Relaxed structures: Cs3KAg2Sb2

One point defect at a time was put into Cs3KAg2Sb2: Sb-on-Ag antisite; Sb vacancy (9-fold site); K-on-Cs antisite (site 3 of 3). The perfect cell has 32 atoms. Its lattice was held, and the atoms relaxed.

Cs3KAg2Sb2 (Pm), relaxed in r2SCAN+D3(BJ)-ATM:
{"group": "Pm", "cell": {"a": 6.717, "b": 6.58, "c": 7.463, "beta": 106.61}, "sites": [["Ag", "2c", 0.4811, 0.2444, 0.818], ["Cs", "1a", 0.0256, 0, 0.9996], ["Cs", "1a", 0.6636, 0, 0.3224], ["Cs", "1b", 0.9326, 0.5, 0.6529], ["K", "1b", 0.2797, 0.5, 0.333], ["Sb", "1a", 0.2363, 0, 0.5581], ["Sb", "1b", 0.697, 0.5, 0.0846]]}

A neutral Sb-on-Ag antisite in Cs3KAg2Sb2 (Pm), 32-atom cell, relaxed in HSE06:
32
Lattice="4.7885 6.7212 7.1378 -4.7885 6.7212 -7.1378 -8.9306 0 7.2388" pbc="T T T"
Sb -4.375 6.961 -3.218
Ag -3.341 5.353 -1.364
Ag -3.234 8.492 -1.294
Cs -6.743 6.745 0.024
Sb -2.873 3.358 0.357
Sb -2.174 10.043 0.635
Cs -3.071 6.667 2.281
K 1.289 3.374 2.4
Cs -9.812 6.74 2.443
K -5.491 10.111 2.404
K -5.844 3.35 2.479
K 1.395 9.996 2.573
Sb 0.226 6.577 4.073
Sb -6.395 6.797 4.096
Cs -1.984 3.315 4.636
Cs -8.616 10.115 4.666
Cs -1.626 10.041 4.805
Cs -8.556 3.409 4.976
Sb 2.282 7.997 5.531
Ag -5.273 1.636 5.927
Ag 1.527 4.967 5.889
Ag -5.285 5.16 5.942
Ag -5.268 8.42 5.942
Ag -5.195 11.76 5.888
Cs -8.814 6.854 7.226
Cs -1.924 6.73 7.26
Cs -8.506 13.113 7.335
Sb -4.4 3.395 7.794
Sb -4.326 10.1 7.835
Cs 1.873 6.762 9.3
Cs -5.057 6.766 9.628
Sb -1.497 6.697 11.192

A neutral Sb-on-Ag antisite in Cs3KAg2Sb2 (Pm), 32-atom cell, relaxed in PBEsol:
32
Lattice="4.6854 6.5257 6.9777 -4.6854 6.5257 -6.9777 -8.7698 0 7.0972" pbc="T T T"
Sb -4.315 6.752 -3.152
Ag -3.227 5.24 -1.295
Ag -3.177 8.271 -1.257
Cs -6.614 6.562 0.035
Sb -2.743 3.26 0.388
Sb -2.103 9.758 0.672
Cs -3.029 6.473 2.227
K 1.229 3.285 2.33
Cs -9.644 6.558 2.412
K -5.393 9.813 2.378
K -5.681 3.264 2.476
K 1.353 9.705 2.535
Sb 0.184 6.363 3.925
Sb -6.305 6.626 3.983
Cs -1.975 3.215 4.532
Cs -8.498 9.839 4.595
Cs -1.601 9.759 4.725
Cs -8.382 3.304 4.852
Sb 2.257 7.687 5.421
Ag -5.17 1.535 5.805
Ag 1.51 4.826 5.756
Ag -5.182 5.049 5.821
Ag -5.166 8.188 5.824
Ag -5.106 11.431 5.772
Cs -1.905 6.52 7.072
Cs -8.678 6.622 7.055
Cs -8.321 12.737 7.208
Sb -4.325 3.287 7.638
Sb -4.223 9.821 7.709
Cs 1.804 6.554 9.127
Cs -5.001 6.559 9.372
Sb -1.544 6.486 10.912

A neutral Sb-on-Ag antisite in Cs3KAg2Sb2 (Pm), 32-atom cell, relaxed in r2SCAN:
32
Lattice="4.7201 6.6687 7.1162 -4.7201 6.6687 -7.1162 -8.8731 0 7.2637" pbc="T T T"
Sb -4.32 6.905 -3.215
Ag -3.276 5.341 -1.342
Ag -3.195 8.426 -1.284
Cs -6.665 6.704 0.032
Sb -2.853 3.333 0.361
Sb -2.159 9.958 0.664
Cs -3.042 6.602 2.247
K 1.231 3.357 2.426
K -5.801 3.332 2.534
Cs -9.722 6.701 2.465
K -5.475 10.031 2.453
K 1.333 9.923 2.616
Sb 0.207 6.5 4.043
Sb -6.328 6.763 4.085
Cs -2.035 3.281 4.628
Cs -8.581 10.047 4.717
Cs -1.656 9.968 4.827
Cs -8.47 3.4 5.006
Sb 2.259 7.899 5.529
Ag -5.235 1.594 5.948
Ag 1.484 4.885 5.862
Ag -5.154 11.68 5.9
Ag -5.236 5.164 5.96
Ag -5.226 8.354 5.96
Cs -1.915 6.677 7.239
Cs -8.735 6.782 7.232
Cs -8.393 13.001 7.363
Sb -4.421 3.374 7.807
Sb -4.34 10.031 7.869
Cs 1.83 6.698 9.267
Cs -5.049 6.713 9.608
Sb -1.511 6.643 11.162

A neutral Sb-on-Ag antisite in Cs3KAg2Sb2 (Pm), 32-atom cell, relaxed in r2SCAN+D3(BJ)-ATM:
32
Lattice="4.6632 6.5799 7.1002 -4.6632 6.5799 -7.1002 -8.7701 0 7.2495" pbc="T T T"
Sb -4.281 6.798 -3.205
Ag -3.209 5.262 -1.334
Ag -3.159 8.322 -1.282
Cs -6.569 6.62 0.05
Sb -2.779 3.273 0.378
Sb -2.122 9.817 0.687
Cs -3.009 6.504 2.242
K 1.174 3.307 2.372
K -5.438 9.899 2.425
K -5.718 3.293 2.523
Cs -9.611 6.62 2.483
K 1.292 9.785 2.599
Sb 0.186 6.408 4.018
Sb -6.254 6.684 4.07
Cs -2.033 3.229 4.611
Cs -8.517 9.926 4.709
Cs -1.664 9.841 4.807
Cs -8.38 3.37 4.957
Sb 2.243 7.767 5.516
Ag -5.174 1.569 5.942
Ag 1.474 4.825 5.859
Ag -5.16 8.262 5.948
Ag -5.09 11.525 5.884
Ag -5.164 5.102 5.952
Cs -1.867 6.599 7.226
Cs -8.61 6.679 7.225
Cs -8.274 12.835 7.365
Sb -4.356 3.328 7.81
Sb -4.281 9.91 7.877
Cs 1.801 6.597 9.263
Cs -4.998 6.622 9.583
Sb -1.513 6.558 11.127

A neutral Sb vacancy (9-fold site) in Cs3KAg2Sb2 (Pm), 32-atom cell, spin-polarized, relaxed in HSE06:
31
Lattice="4.7885 6.7212 7.1378 -4.7885 6.7212 -7.1378 -8.9306 0 7.2388" pbc="T T T"
Cs -7.7 6.716 -4.713
Sb -4.177 6.631 -3.186
Ag -3.15 4.97 -1.305
Ag -3.218 8.319 -1.311
Cs -6.408 6.959 0.127
Sb -2.124 3.361 0.632
Sb -2.53 10.082 0.622
Cs -9.74 6.478 2.13
K 1.357 3.361 2.194
K 0.904 10.082 2.279
Cs -2.911 6.726 2.425
K -5.341 3.361 2.537
K -5.719 10.082 2.631
Sb 0.612 6.812 3.952
Sb -6.337 6.666 4.161
Cs -1.626 3.361 4.642
Cs -8.975 10.082 4.632
Cs -8.543 3.361 4.83
Cs -2.038 10.082 4.918
Ag 1.57 5.123 5.827
Ag 1.639 8.472 5.833
Ag -5.18 1.712 5.933
Ag -5.18 5.009 5.933
Ag -5.769 8.725 5.931
Ag -5.769 11.439 5.931
Cs -8.858 6.768 7.171
Cs -8.858 13.395 7.171
Cs -1.62 6.484 7.264
Sb -4.172 3.361 7.821
Cs -4.951 6.965 9.268
Sb -1.549 6.777 11.299

A neutral Sb vacancy (9-fold site) in Cs3KAg2Sb2 (Pm), 32-atom cell, spin-polarized, relaxed in PBEsol:
31
Lattice="4.6854 6.5257 6.9777 -4.6854 6.5257 -6.9777 -8.7698 0 7.0972" pbc="T T T"
Sb -4.146 6.421 -3.154
Ag -3.113 4.834 -1.261
Ag -3.137 7.998 -1.255
Cs -6.363 6.668 0.068
Sb -2.424 9.789 0.596
Sb -2.126 3.263 0.676
Cs -9.587 6.311 2.114
K 0.986 9.789 2.217
K 1.335 3.263 2.252
Cs -2.904 6.537 2.355
Cs -2.904 13.041 2.355
K -5.582 9.789 2.534
K -5.244 3.263 2.583
Sb 0.54 6.631 3.824
Sb -6.267 6.471 4.066
Cs -1.607 3.263 4.595
Cs -8.72 9.789 4.603
Cs -1.943 9.789 4.681
Cs -8.476 3.263 4.777
Ag 1.548 5.053 5.722
Ag 1.573 8.218 5.717
Ag -5.121 1.701 5.813
Ag -5.121 4.825 5.813
Ag -5.485 8.451 5.772
Ag -5.485 11.126 5.772
Cs -1.678 6.383 7.046
Cs -8.7 6.555 7.048
Cs -8.7 13.023 7.048
Sb -4.089 3.263 7.719
Cs -4.901 6.74 9.092
Sb -1.582 6.58 11.044

A neutral Sb vacancy (9-fold site) in Cs3KAg2Sb2 (Pm), 32-atom cell, spin-polarized, relaxed in r2SCAN:
31
Lattice="4.7201 6.6687 7.1162 -4.7201 6.6687 -7.1162 -8.8731 0 7.2637" pbc="T T T"
Cs -7.595 6.669 -4.683
Sb -4.071 6.569 -3.204
Ag -3.115 4.914 -1.296
Ag -3.173 8.231 -1.292
Cs -6.292 6.901 0.144
Sb -2.134 3.334 0.674
Sb -2.573 10.003 0.651
Cs -9.629 6.364 2.046
K 1.336 3.334 2.226
K 0.874 10.003 2.282
Cs -2.875 6.668 2.433
K -5.314 3.334 2.62
K -5.721 10.003 2.709
Sb 0.65 6.768 3.912
Sb -6.274 6.614 4.191
Cs -1.615 3.334 4.687
Cs -8.964 10.003 4.672
Cs -8.546 3.334 4.841
Cs -2.08 10.003 4.945
Ag 1.547 5.106 5.824
Ag 1.605 8.423 5.82
Ag -5.15 1.753 5.932
Ag -5.15 4.916 5.932
Ag -5.772 8.669 5.959
Ag -5.772 11.337 5.959
Cs -8.807 6.712 7.172
Cs -8.807 13.294 7.172
Cs -1.572 6.437 7.26
Sb -4.148 3.334 7.867
Cs -4.909 6.974 9.162
Sb -1.553 6.723 11.307

A neutral Sb vacancy (9-fold site) in Cs3KAg2Sb2 (Pm), 32-atom cell, spin-polarized, relaxed in r2SCAN+D3(BJ)-ATM:
31
Lattice="4.6632 6.5799 7.1002 -4.6632 6.5799 -7.1002 -8.7701 0 7.2495" pbc="T T T"
Cs -7.518 6.581 -4.673
Sb -4.038 6.483 -3.213
Ag -3.079 4.861 -1.29
Ag -3.129 8.111 -1.286
Cs -6.24 6.777 0.126
Sb -2.111 3.29 0.685
Sb -2.522 9.87 0.657
Cs -9.513 6.267 2.066
K 1.312 3.29 2.237
K 0.889 9.87 2.226
Cs -2.855 6.579 2.427
K -5.271 3.29 2.604
K -5.648 9.87 2.691
Sb 0.625 6.677 3.887
Sb -6.217 6.53 4.171
Cs -1.623 3.29 4.68
Cs -8.846 9.87 4.668
Cs -8.476 3.29 4.824
Cs -2.033 9.87 4.894
Ag 1.535 5.048 5.815
Ag 1.585 8.299 5.811
Ag -5.099 1.725 5.927
Ag -5.099 4.855 5.927
Ag -5.662 8.54 5.97
Ag -5.662 11.2 5.97
Cs -1.577 6.383 7.226
Cs -8.681 6.614 7.176
Cs -8.681 13.125 7.176
Sb -4.107 3.29 7.873
Cs -4.85 6.893 9.166
Sb -1.554 6.63 11.271

A neutral K-on-Cs antisite (site 3 of 3) in Cs3KAg2Sb2 (Pm), 32-atom cell, relaxed in HSE06:
32
Lattice="4.7885 6.7212 7.1378 -4.7885 6.7212 -7.1378 -8.9306 0 7.2388" pbc="T T T"
Sb -4.371 6.753 -3.096
Ag -3.143 5.077 -1.365
Ag -3.228 8.398 -1.276
Cs -6.772 6.738 0.05
Cs -13.568 6.699 0.118
Sb -2.082 3.361 0.431
Sb -2.26 10.082 0.612
K 1.287 3.361 2.318
Cs -2.99 6.68 2.304
K -5.673 3.361 2.353
K -5.598 10.082 2.415
K 1.288 10.082 2.391
Cs -9.851 6.668 2.47
Sb 0.418 6.689 4.042
Sb -6.4 6.594 4.096
Cs -1.8 3.361 4.661
Cs -1.776 10.082 4.667
Cs -8.623 10.082 4.769
K -8.484 3.361 4.892
Ag 1.645 8.366 5.773
Ag 1.56 5.045 5.862
Ag -5.299 8.29 5.901
Ag -5.299 11.874 5.901
Ag -5.29 1.741 5.959
Ag -5.29 4.98 5.959
Cs -1.983 6.705 7.188
Cs -8.779 6.744 7.256
Sb -4.378 10.082 7.715
Sb -4.263 3.361 7.874
Cs 1.799 6.762 9.442
Cs -5.063 6.774 9.608
Sb -1.612 6.848 11.233

A neutral K-on-Cs antisite (site 3 of 3) in Cs3KAg2Sb2 (Pm), 32-atom cell, relaxed in PBEsol:
32
Lattice="4.6854 6.5257 6.9777 -4.6854 6.5257 -6.9777 -8.7698 0 7.0972" pbc="T T T"
Sb -4.317 6.561 -3.059
Ag -3.076 4.958 -1.324
Ag -3.149 8.139 -1.249
Cs -6.645 6.548 0.048
Cs -13.304 6.5 0.118
Sb -2.036 3.263 0.449
Sb -2.197 9.789 0.626
Cs -2.948 6.487 2.24
K -5.521 3.263 2.305
K 1.266 3.263 2.299
Cs -9.687 6.484 2.418
K -5.475 9.789 2.434
K 1.262 9.789 2.379
Sb 0.368 6.49 3.919
Sb -6.308 6.402 3.974
Cs -1.787 3.263 4.582
Cs -1.754 9.789 4.595
Cs -8.451 9.789 4.707
K -8.338 3.263 4.768
Ag 1.537 4.912 5.729
Ag 1.609 8.093 5.653
Ag -5.191 1.685 5.83
Ag -5.191 4.841 5.83
Ag -5.19 8.006 5.796
Ag -5.19 11.572 5.796
Cs -1.959 6.503 7.026
Cs -8.619 6.552 7.096
Sb -4.302 9.789 7.582
Sb -4.18 3.263 7.74
Cs 1.738 6.565 9.218
Cs -5.002 6.567 9.396
Sb -1.623 6.65 10.952

A neutral K-on-Cs antisite (site 3 of 3) in Cs3KAg2Sb2 (Pm), 32-atom cell, relaxed in r2SCAN:
32
Lattice="4.7201 6.6687 7.1162 -4.7201 6.6687 -7.1162 -8.8731 0 7.2637" pbc="T T T"
Sb -4.325 6.712 -3.102
Ag -3.092 5.067 -1.363
Ag -3.183 8.326 -1.268
Cs -13.417 6.637 0.149
Cs -6.698 6.696 0.058
Sb -2.07 3.334 0.424
Sb -2.26 10.003 0.635
Cs -2.969 6.62 2.268
K -5.636 3.334 2.368
K 1.245 3.334 2.361
Cs -9.774 6.616 2.477
K -5.569 10.003 2.514
K 1.244 10.003 2.454
Sb 0.395 6.625 4.015
Sb -6.343 6.516 4.088
Cs -1.835 3.334 4.68
Cs -1.788 10.003 4.696
Cs -8.556 10.003 4.837
K -8.411 3.334 4.927
Ag 1.537 5.012 5.849
Ag 1.628 8.27 5.753
Ag -5.257 8.183 5.911
Ag -5.257 11.823 5.911
Ag -5.254 1.738 5.976
Ag -5.254 4.931 5.976
Cs -1.978 6.641 7.174
Cs -8.697 6.7 7.265
Sb -4.409 10.003 7.718
Sb -4.262 3.334 7.917
Cs 1.751 6.717 9.384
Cs -5.054 6.721 9.593
Sb -1.623 6.822 11.205

A neutral K-on-Cs antisite (site 3 of 3) in Cs3KAg2Sb2 (Pm), 32-atom cell, relaxed in r2SCAN+D3(BJ)-ATM:
32
Lattice="4.6632 6.5799 7.1002 -4.6632 6.5799 -7.1002 -8.7701 0 7.2495" pbc="T T T"
Sb -4.285 6.623 -3.106
Ag -3.049 4.995 -1.364
Ag -3.142 8.218 -1.267
Cs -6.592 6.609 0.07
Cs -13.236 6.546 0.158
Sb -2.034 3.29 0.442
Sb -2.222 9.87 0.651
K -5.566 3.29 2.346
K 1.221 3.29 2.341
Cs -2.938 6.53 2.266
K 1.212 9.87 2.433
Cs -9.663 6.534 2.481
K -5.511 9.87 2.505
Sb 0.378 6.537 3.994
Sb -6.277 6.44 4.071
Cs -1.842 3.29 4.658
Cs -1.794 9.87 4.685
Cs -8.477 9.87 4.818
K -8.343 3.29 4.886
Ag 1.614 8.165 5.737
Ag 1.521 4.941 5.834
Ag -5.187 8.078 5.91
Ag -5.187 11.662 5.91
Ag -5.194 1.71 5.965
Ag -5.194 4.87 5.965
Cs -1.929 6.551 7.17
Cs -8.573 6.614 7.258
Sb -4.34 9.87 7.738
Sb -4.205 3.29 7.912
Cs 1.726 6.629 9.367
Cs -5 6.626 9.581
Sb -1.614 6.72 11.171
